Computed properties of CdHgZn2Te4 (I-4)

The starting structure is that of ZnTe (F-43m), with 1/4 of the Zn replaced by Hg and 1/4 of the Zn replaced by Cd in one ordered arrangement.

The geometry is from PBEsol (VASP, 450 eV cutoff) under symmetry constraints. Single-point runs followed with the hybrid HSE06@PBE (GPAW). Values from the machine-learned potential PET-OMat-S follow a separate relaxation.

Computing times, on virtual CPUs of a shared server
Method | k-points | One run
PBEsol (VASP) | 6×6×6 | not given
HSE06@PBE (GPAW) | 3×3×3 | 2 min on 4 CPUs
PET-OMat-S | n/a | under 1 s on 1 CPU
One run is the wall time to compute the 8-atom cell from scratch, at fixed geometry with those k-points, plus any analysis of its bands, orbitals and charges, which differs between methods.

Spin-orbit coupling is left out of the properties listed below, though the crystal holds Hg and Te.

Property | Method and value
Band gap (eV) | PBEsol gives 0.49, HSE06@PBE gives 1.35
Formation energy (eV/atom) | PBEsol gives −0.327, PET-OMat-S gives −0.388
Volume per atom (Å³) | PBEsol gives 30.95, PET-OMat-S gives 32.85
Bulk modulus (GPa) | PET-OMat-S gives 38
Harmonic-mean electron mass (m_e) | PBEsol gives 0.041
Harmonic-mean hole mass (m_e) | PBEsol gives 0.11

In PBEsol the gap is direct; the valence edge is mainly Te p; the conduction edge is mainly Te s and Zn s.

At 0 K, PET-OMat-S finds no imaginary vibration in a supercell of 64 atoms.

The crystal is tetragonal (I-4). Its primitive cell in extended XYZ format, in Å:
8
Lattice="0 6.2459 -4.4524 0 6.2459 4.4524 4.4524 -6.2459 0" pbc="T T T"
Zn 2.226 3.123 -2.226
Zn 0 6.246 0
Cd 2.226 3.123 2.226
Te 0.106 4.68 -2.113
Te 2.339 1.566 -0.106
Te 4.347 -1.566 2.113
Te 2.113 7.812 0.106
Hg 0 0 0

Zn has 4 Te at 2.63 Å; Cd has 4 Te at 2.81 Å; Hg has 4 Te at 2.82 Å.